Monoclinic Y2PdSi from first principles

This crystal was derived from Y2PdGe (P21/m) by replacing Ge by Si.

Method
The geometry is from r2SCAN (VASP, 500 eV cutoff) under symmetry constraints. Values from PBEsol (VASP) and the machine-learned potential MACE-MPA-0 follow a separate relaxation.

Computing times, on virtual CPUs of a shared Intel Xeon server
Method | k-points | One run
r2SCAN (VASP) | 7×9×5 | not given
r2SCAN (GPAW) | 7×9×5 | 5.7 min on 8 CPUs
PBEsol (VASP) | 7×9×5 | not given
MACE-MPA-0 | n/a | under 1 s on 1 CPU
One run is the wall time to compute the 8-atom cell from scratch, at fixed geometry with those k-points, plus any analysis of its bands, orbitals and charges, which differs between methods.

The density of states is a broadened average over interpolated bands, and can be 20% or more from the value at the Fermi level itself.

Properties
Property | r2SCAN | PBEsol | MACE-MPA-0
Formation energy (eV/atom) | −0.926 | −0.872 | −0.855
Volume per atom (Å³) | 22.71 | 21.92 | 22.64
Bulk modulus (GPa) | n/a | n/a | 76
Density of states at E_F (states/eV per atom) | 0.33 | 0.55 | n/a

It has no band gap in r2SCAN.

Stability
At 0 K, MACE-MPA-0 finds no imaginary vibration in a supercell of 32 atoms.

Structure
The crystal is monoclinic (P21/m). Its primitive cell in fractional coordinates:
a, b, c = 5.816, 4.257, 7.823 Å; α, β, γ = 90°, 110.28°, 90°
Si 0.6645 0.75 0.792
Si 0.3355 0.25 0.208
Y 0.2225 0.75 0.4395
Y 0.7775 0.25 0.5605
Y 0.2198 0.75 0.9183
Y 0.7802 0.25 0.0817
Pd 0.6346 0.75 0.284
Pd 0.3654 0.25 0.716